Monoclinic Ga2Al2GeO8 from first principles

The starting structure is that of Ga4GeO8 (C2/m), with 1/2 of the Ga replaced by Al in one ordered arrangement.

Method
The geometry is from PBEsol (VASP, 520 eV cutoff) under symmetry constraints. Values from the machine-learned potential MACE-MPA-0 follow a separate relaxation.

Computing times, on virtual CPUs of a shared server
Method | k-points | One run
PBEsol (VASP) | 9×9×9 | 5.1 min on 4 CPUs
MACE-MPA-0 | n/a | under 1 s on 1 CPU
One run is the wall time to compute the 13-atom cell from scratch, at fixed geometry with those k-points, plus any analysis of its bands, orbitals and charges, which differs between methods.

Structure
data_Ga2Al2GeO8
_symmetry_space_group_name_H-M 'C2/m'
_symmetry_Int_Tables_number 12
_cell_length_a 11.929
_cell_length_b 2.955
_cell_length_c 9.296
_cell_angle_alpha 90
_cell_angle_beta 124.94
_cell_angle_gamma 90
loop_
_atom_site_label
_atom_site_fract_x
_atom_site_fract_y
_atom_site_fract_z
O1 0.1154 0 0.6907
O2 0.4329 0 0.0669
O3 0.3512 0 0.5355
O4 0.1595 0 0.2235
Al1 0.2438 0 0.6362
Ga1 0.4608 0 0.284
Ge1 0 0 0

Al has 6 O at 1.87 to 1.99 Å; Ga has 4 O at 1.82 to 1.88 Å; Ge has 6 O at 1.85 to 1.94 Å.

Stability
At 0 K, MACE-MPA-0 finds no imaginary vibration in a supercell of 26 atoms.

Properties
Property | PBEsol | MACE-MPA-0
Band gap (eV) | 2.97 | n/a
Formation energy (eV/atom) | −2.386 | −2.419
Volume per atom (Å³) | 10.33 | 10.61
Bulk modulus (GPa) | 169 | 154
Shear modulus (GPa) | 91 | 86

In PBEsol the gap is indirect; the valence edge is mainly O p.